Relaxed structures: Ta3Ti2C5

The amount of Nb in Ta3Ti2C5 was varied, by putting it in place of one Ta atom (site 1 of 2) in cells of 30 and 20 atoms. In each cell the atoms and the lattice relaxed.

Ta3Ti2C5 (C2/m), relaxed in r2SCAN+rVV10 (VASP):
{"group": "C2/m", "cell": {"a": 10.345, "b": 3.123, "c": 7.644, "beta": 119.55}, "sites": [["C", "2c", 0, 0, 0.5], ["C", "4i", 0.102, 0.5, 0.9004], ["C", "4i", 0.2011, 0, 0.2986], ["Ta", "2a", 0, 0, 0], ["Ta", "4i", 0.099, 0.5, 0.4019], ["Ti", "4i", 0.2018, 0, 0.8045]]}

Ta3Ti2C5 (C2/m), relaxed in PBE (CP2K):
{"group": "C2/m", "cell": {"a": 10.333, "b": 3.121, "c": 7.637, "beta": 119.53}, "sites": [["C", "2c", 0, 0, 0.5], ["C", "4i", 0.1013, 0.5, 0.9003], ["C", "4i", 0.2007, 0, 0.2991], ["Ta", "2a", 0, 0, 0], ["Ta", "4i", 0.099, 0.5, 0.4016], ["Ti", "4i", 0.2017, 0, 0.8044]]}

Nb substituting for Ta (site 1 of 2) in Ta3Ti2C5 (C2/m), 11.1% Nb, relaxed in PBEsol (GPAW):
{"group": "C2/m", "cell": {"a": 10.295, "b": 9.322, "c": 7.601, "beta": 119.48}, "sites": [["C", "2c", 0, 0, 0.5], ["C", "4h", 0, 0.3334, 0.5], ["C", "4i", 0.1024, 0.5, 0.9006], ["C", "4i", 0.202, 0, 0.2992], ["C", "8j", 0.1028, 0.1672, 0.9002], ["C", "8j", 0.2013, 0.3332, 0.2984], ["Nb", "2a", 0, 0, 0], ["Ta", "4g", 0, 0.3328, 0], ["Ta", "4i", 0.0992, 0.5, 0.401], ["Ta", "8j", 0.099, 0.1664, 0.4008], ["Ti", "4i", 0.2012, 0, 0.8041], ["Ti", "8j", 0.2018, 0.3334, 0.8041]]}

Nb substituting for Ta (site 1 of 2) in Ta3Ti2C5 (C2/m), 11.1% Nb, relaxed in PBE (CP2K):
{"group": "C2/m", "cell": {"a": 10.339, "b": 9.363, "c": 7.637, "beta": 119.5}, "sites": [["C", "2c", 0, 0, 0.5], ["C", "4h", 0, 0.3334, 0.5], ["C", "4i", 0.1013, 0.5, 0.9004], ["C", "4i", 0.2021, 0, 0.3011], ["C", "8j", 0.102, 0.1679, 0.8995], ["C", "8j", 0.2005, 0.3332, 0.299], ["Nb", "2a", 0, 0, 0], ["Ta", "4g", 0, 0.3327, 0], ["Ta", "4i", 0.0989, 0.5, 0.4012], ["Ta", "8j", 0.0989, 0.1664, 0.4013], ["Ti", "4i", 0.2015, 0, 0.8046], ["Ti", "8j", 0.2022, 0.3334, 0.8046]]}

Nb substituting for Ta (site 1 of 2) in Ta3Ti2C5 (C2/m), 16.7% Nb, relaxed in PBEsol (GPAW):
20
Lattice="5.1478 -1.5533 -0.0026 0.0004 -6.212 0.0015 -1.4002 1.5547 -6.6192" pbc="T T T"
C 2.315 -4.653 -5.96
C 2.317 -1.557 -5.96
Ti 0.938 -3.107 -5.323
Ti 0.938 0.004 -5.325
C -0.443 -4.657 -4.638
C -0.445 -1.552 -4.644
Ta 3.265 -4.661 -3.968
Ta 3.264 -1.55 -3.968
C 1.874 -3.105 -3.31
C 1.874 0.001 -3.311
Ta 0.484 -4.661 -2.653
Ta 0.483 -1.55 -2.652
C 4.193 -4.659 -1.976
C 4.191 -1.553 -1.982
Ti 2.81 -6.214 -1.295
Ti 2.81 -3.104 -1.298
C 1.431 -4.654 -0.66
C 1.433 -1.557 -0.66
Ta 0 -3.106 0.001
Nb 0 0 0

Nb substituting for Ta (site 1 of 2) in Ta3Ti2C5 (C2/m), 16.7% Nb, relaxed in r2SCAN+rVV10 (VASP):
20
Lattice="5.1755 -1.5613 -0.0032 0.0003 -6.244 0.0014 -1.407 1.5625 -6.6518" pbc="T T T"
C 2.33 -4.674 -5.987
C 2.332 -1.568 -5.987
Ti 0.942 -3.123 -5.353
Ti 0.941 0.003 -5.356
C -0.448 -4.681 -4.655
C -0.452 -1.56 -4.666
Ta 3.28 -4.685 -3.985
Ta 3.277 -1.558 -3.984
C 1.884 -3.121 -3.327
C 1.884 0.001 -3.328
Ta 0.492 -4.685 -2.67
Ta 0.489 -1.558 -2.669
C 4.221 -4.683 -1.988
C 4.216 -1.561 -1.998
Ti 2.828 -6.246 -1.298
Ti 2.827 -3.12 -1.3
C 1.437 -4.675 -0.666
C 1.439 -1.569 -0.666
Ta 0 -3.122 0.001
Nb 0 0 0

Nb substituting for Ta (site 1 of 2) in Ta3Ti2C5 (C2/m), 16.7% Nb, relaxed in PBE (CP2K):
20
Lattice="5.1706 -1.5607 -0.0029 0.0003 -6.2416 0.0013 -1.4061 1.5618 -6.6494" pbc="T T T"
C 2.33 -4.67 -5.983
C 2.333 -1.57 -5.983
Ti 0.94 -3.122 -5.35
Ti 0.939 0.004 -5.353
C -0.458 -1.56 -4.662
C -0.451 -4.679 -4.647
Ta 3.277 -4.683 -3.984
Ta 3.275 -1.558 -3.983
C 1.882 -3.12 -3.325
C 1.882 0.001 -3.326
Ta 0.49 -4.683 -2.668
Ta 0.488 -1.557 -2.667
C 4.223 -4.681 -1.989
C 4.216 -1.561 -2.004
Ti 2.826 -6.244 -1.298
Ti 2.825 -3.119 -1.301
C 1.432 -4.67 -0.668
C 1.435 -1.571 -0.668
Ta 0 -3.121 0.001
Nb 0 0 0
